Relaxed structures: BaZnO2

A uniaxial stress strained BaZnO2 along [1-100]. Positive strain is tensile. The atoms and the rest of the lattice relaxed, so that the only stress is the imposed one.

BaZnO2 (P3121), -1% uniaxial strain along [1-100], relaxed in HSE06:
{"group": "C2", "cell": {"a": 10.095, "b": 5.909, "c": 6.748, "beta": 90.02}, "sites": [["Ba", "2a", 0, 0.3472, 0], ["Ba", "4c", 0.1733, 0.8285, 0.667], ["O", "4c", 0.0613, 0.6395, 0.2904], ["O", "4c", 0.149, 0.2712, 0.6237], ["O", "4c", 0.2117, 0.0862, 0.0428], ["Zn", "2b", 0, 0.4181, 0.5], ["Zn", "4c", 0.2083, 0.7919, 0.1667]]}

BaZnO2 (P3121), -1% uniaxial strain along [1-100], relaxed in PBEsol:
{"group": "C2", "cell": {"a": 10.019, "b": 5.865, "c": 6.7, "beta": 90.01}, "sites": [["Ba", "2a", 0, 0.3475, 0], ["Ba", "4c", 0.1735, 0.8283, 0.667], ["O", "4c", 0.0606, 0.6392, 0.2904], ["O", "4c", 0.1494, 0.27, 0.6239], ["O", "4c", 0.2115, 0.0875, 0.0428], ["Zn", "2b", 0, 0.4157, 0.5], ["Zn", "4c", 0.207, 0.7934, 0.1667]]}

BaZnO2 (P3121), -1% uniaxial strain along [1-100], relaxed in r2SCAN:
{"group": "C2", "cell": {"a": 10.083, "b": 5.903, "c": 6.75, "beta": 90.0}, "sites": [["Ba", "2a", 0, 0.6524, 0], ["Ba", "4c", 0.1735, 0.1718, 0.333], ["O", "4c", 0.0631, 0.3611, 0.7073], ["O", "4c", 0.1483, 0.7262, 0.3739], ["O", "4c", 0.2129, 0.916, 0.9592], ["Zn", "2b", 0, 0.5831, 0.5], ["Zn", "4c", 0.2076, 0.2072, 0.8332]]}

BaZnO2 (P3121), -1% uniaxial strain along [1-100], relaxed in r2SCAN+rVV10:
{"group": "C2", "cell": {"a": 10.04, "b": 5.878, "c": 6.723, "beta": 90.03}, "sites": [["Ba", "2a", 0, 0.3471, 0], ["Ba", "4c", 0.1733, 0.8285, 0.6669], ["O", "4c", 0.0627, 0.6383, 0.2927], ["O", "4c", 0.1488, 0.2735, 0.6262], ["O", "4c", 0.213, 0.0849, 0.0406], ["Zn", "2b", 0, 0.4151, 0.5], ["Zn", "4c", 0.2067, 0.7937, 0.1667]]}

BaZnO2 (P3121), -2% uniaxial strain along [1-100], relaxed in HSE06:
{"group": "C2", "cell": {"a": 9.993, "b": 5.931, "c": 6.769, "beta": 90.03}, "sites": [["Ba", "2a", 0, 0.349, 0], ["Ba", "4c", 0.1738, 0.8298, 0.6674], ["O", "4c", 0.0608, 0.6387, 0.2906], ["O", "4c", 0.1489, 0.2698, 0.624], ["O", "4c", 0.2126, 0.085, 0.0424], ["Zn", "2b", 0, 0.419, 0.5], ["Zn", "4c", 0.2079, 0.7926, 0.1669]]}

BaZnO2 (P3121), -2% uniaxial strain along [1-100], relaxed in PBEsol:
{"group": "C2", "cell": {"a": 9.917, "b": 5.888, "c": 6.722, "beta": 90.02}, "sites": [["Ba", "2a", 0, 0.3491, 0], ["Ba", "4c", 0.1742, 0.8296, 0.6676], ["O", "4c", 0.0601, 0.6381, 0.2906], ["O", "4c", 0.1494, 0.2686, 0.6242], ["O", "4c", 0.2123, 0.0864, 0.0423], ["Zn", "2b", 0, 0.4164, 0.5], ["Zn", "4c", 0.2063, 0.7945, 0.167]]}

BaZnO2 (P3121), -2% uniaxial strain along [1-100], relaxed in r2SCAN:
{"group": "C2", "cell": {"a": 9.981, "b": 5.924, "c": 6.773, "beta": 90.03}, "sites": [["Ba", "2a", 0, 0.3492, 0], ["Ba", "4c", 0.1739, 0.8295, 0.6672], ["O", "4c", 0.0626, 0.6378, 0.2929], ["O", "4c", 0.1484, 0.2725, 0.6265], ["O", "4c", 0.214, 0.0833, 0.0405], ["Zn", "2b", 0, 0.4171, 0.5], ["Zn", "4c", 0.2069, 0.7937, 0.1667]]}

BaZnO2 (P3121), -2% uniaxial strain along [1-100], relaxed in r2SCAN+rVV10:
{"group": "C2", "cell": {"a": 9.939, "b": 5.901, "c": 6.745, "beta": 90.04}, "sites": [["Ba", "2a", 0, 0.3489, 0], ["Ba", "4c", 0.1739, 0.8297, 0.6672], ["O", "4c", 0.0623, 0.6374, 0.293], ["O", "4c", 0.1487, 0.272, 0.6266], ["O", "4c", 0.2141, 0.0839, 0.0402], ["Zn", "2b", 0, 0.4159, 0.5], ["Zn", "4c", 0.2061, 0.7946, 0.1667]]}

BaZnO2 (P3121), -3% uniaxial strain along [1-100], relaxed in HSE06:
{"group": "C2", "cell": {"a": 9.891, "b": 5.953, "c": 6.792, "beta": 90.04}, "sites": [["Ba", "2a", 0, 0.3507, 0], ["Ba", "4c", 0.1744, 0.8311, 0.6678], ["O", "4c", 0.0603, 0.6378, 0.2908], ["O", "4c", 0.1489, 0.2685, 0.6243], ["O", "4c", 0.2135, 0.0842, 0.0421], ["Zn", "2b", 0, 0.4194, 0.5], ["Zn", "4c", 0.2073, 0.7934, 0.1669]]}

BaZnO2 (P3121), -3% uniaxial strain along [1-100], relaxed in PBEsol:
{"group": "C2", "cell": {"a": 9.816, "b": 5.91, "c": 6.745, "beta": 90.04}, "sites": [["Ba", "2a", 0, 0.3507, 0], ["Ba", "4c", 0.1747, 0.8309, 0.6678], ["O", "4c", 0.0596, 0.6371, 0.2908], ["O", "4c", 0.1494, 0.2672, 0.6246], ["O", "4c", 0.2136, 0.0856, 0.042], ["Zn", "2b", 0, 0.417, 0.5], ["Zn", "4c", 0.2058, 0.7954, 0.167]]}

BaZnO2 (P3121), -3% uniaxial strain along [1-100], relaxed in r2SCAN:
{"group": "C2", "cell": {"a": 9.879, "b": 5.946, "c": 6.796, "beta": 90.05}, "sites": [["Ba", "2a", 0, 0.3507, 0], ["Ba", "4c", 0.1745, 0.8308, 0.6676], ["O", "4c", 0.0621, 0.6369, 0.2932], ["O", "4c", 0.1484, 0.2711, 0.6268], ["O", "4c", 0.215, 0.0823, 0.0401], ["Zn", "2b", 0, 0.4178, 0.5], ["Zn", "4c", 0.2063, 0.7946, 0.1668]]}

BaZnO2 (P3121), -3% uniaxial strain along [1-100], relaxed in r2SCAN+rVV10:
{"group": "C2", "cell": {"a": 9.837, "b": 5.924, "c": 6.767, "beta": 90.06}, "sites": [["Ba", "2a", 0, 0.3503, 0], ["Ba", "4c", 0.1744, 0.8309, 0.6674], ["O", "4c", 0.0619, 0.6365, 0.2933], ["O", "4c", 0.1486, 0.2705, 0.6271], ["O", "4c", 0.2152, 0.0831, 0.0399], ["Zn", "2b", 0, 0.4166, 0.5], ["Zn", "4c", 0.2055, 0.7955, 0.1667]]}

BaZnO2 (P3121), -3% uniaxial strain along [1-100], other dimensions held, relaxed in HSE06:
{"group": "C2", "cell": {"a": 9.891, "b": 5.887, "c": 6.726, "beta": 90.0}, "sites": [["Ba", "2a", 0, 0.651, 0], ["Ba", "4c", 0.174, 0.1699, 0.3327], ["O", "4c", 0.0601, 0.3615, 0.7092], ["O", "4c", 0.1491, 0.7316, 0.3756], ["O", "4c", 0.2125, 0.9139, 0.9575], ["Zn", "2b", 0, 0.5824, 0.5], ["Zn", "4c", 0.2071, 0.2064, 0.8333]]}

BaZnO2 (P3121), -3% uniaxial strain along [1-100], other dimensions held, relaxed in PBEsol:
{"group": "C2", "cell": {"a": 9.816, "b": 5.843, "c": 6.678, "beta": 90.0}, "sites": [["Ba", "2a", 0, 0.651, 0], ["Ba", "4c", 0.1742, 0.1701, 0.3327], ["O", "4c", 0.0595, 0.3622, 0.709], ["O", "4c", 0.1496, 0.7328, 0.3751], ["O", "4c", 0.2125, 0.9124, 0.9578], ["Zn", "2b", 0, 0.5853, 0.5], ["Zn", "4c", 0.2054, 0.2044, 0.8333]]}

BaZnO2 (P3121), -3% uniaxial strain along [1-100], other dimensions held, relaxed in r2SCAN:
{"group": "C2", "cell": {"a": 9.879, "b": 5.88, "c": 6.73, "beta": 90.0}, "sites": [["Ba", "2a", 0, 0.6511, 0], ["Ba", "4c", 0.1739, 0.17, 0.3328], ["O", "4c", 0.0619, 0.3628, 0.707], ["O", "4c", 0.1488, 0.7289, 0.3732], ["O", "4c", 0.214, 0.9155, 0.9596], ["Zn", "2b", 0, 0.5844, 0.5], ["Zn", "4c", 0.2058, 0.205, 0.8333]]}

BaZnO2 (P3121), -3% uniaxial strain along [1-100], other dimensions held, relaxed in r2SCAN+rVV10:
{"group": "C2", "cell": {"a": 9.837, "b": 5.855, "c": 6.701, "beta": 90.0}, "sites": [["Ba", "2a", 0, 0.6513, 0], ["Ba", "4c", 0.1739, 0.17, 0.3329], ["O", "4c", 0.0616, 0.3631, 0.7067], ["O", "4c", 0.149, 0.7294, 0.3728], ["O", "4c", 0.2141, 0.9148, 0.9598], ["Zn", "2b", 0, 0.5859, 0.5], ["Zn", "4c", 0.205, 0.2041, 0.8334]]}
